Crystal record: RbHgNO3Cl2 (P63/mmc)

This crystal was modelled from CsHgNO3Cl2 (P63/mmc) by replacing Cs by Rb.

VASP relaxed the cell in r2SCAN, with PBE PAW potentials (N, O, Cl, Rb_sv, Hg), a 520 eV cutoff, Gaussian smearing of 0.02 eV. That geometry also served for the hybrid HSE06 (VASP).

Computing times, on virtual CPUs of a shared Intel Xeon server
Method | k-points | One run
r2SCAN (VASP) | 5×5×2 | 3.8 min on 2 CPUs
LAK (VASP) | 5×5×2 | 10 min on 1 CPU
CAM-B3LYP (VASP) | 3×3×1 | 2.6 min on 6 CPUs
HSE06 (VASP) | 3×3×1 | 3.5 min on 6 CPUs
One run is the wall time to compute the 16-atom cell from scratch, at fixed geometry with those k-points, plus any analysis of its bands, orbitals and charges, which differs between methods.

Spin-orbit coupling is left out of the properties listed below, though the crystal holds Hg.

The crystal is hexagonal (P63/mmc). Its primitive cell in POSCAR format:
RbHgNO3Cl2
1.0
2.8745 0 4.9788
-5.749 0 0
0 -11.4922 0
N O Cl Rb Hg
2 6 4 2 2
Direct
0.3333 0.6667 0.75
0.6667 0.3333 0.25
0.7936 0.5873 0.25
0.2064 0.4127 0.75
0.2064 0.7936 0.75
0.7936 0.2064 0.25
0.4127 0.2064 0.25
0.5873 0.7936 0.75
0.3333 0.6667 0.0476
0.6667 0.3333 0.9524
0.6667 0.3333 0.5476
0.3333 0.6667 0.4524
0 0 0
0 0 0.5
0.3333 0.6667 0.25
0.6667 0.3333 0.75

At 0 K, the machine-learned potential SevenNet-l3i5 finds a vibration that is very soft or unstable.

Property | Method and value
Band gap (eV) | r2SCAN gives 3.63, HSE06 gives 5.02
Formation energy (eV/atom) | r2SCAN gives −0.954
Volume per atom (Å³) | r2SCAN gives 20.56
Harmonic-mean electron mass (m_e) | r2SCAN gives 1.094

In r2SCAN the gap is direct; the valence edge is mainly O p; the conduction edge is mainly Cl p and Hg s. CAM-B3LYP typically makes a semiconductor's gap 2.5 eV too wide. The hybrid CAM-B3LYP in the program VASP disagrees on the band gap, giving 8.25 eV. Local-orbital optB88-vdW in the program SIESTA disagrees on the harmonic-mean electron mass, giving 1.440 m_e.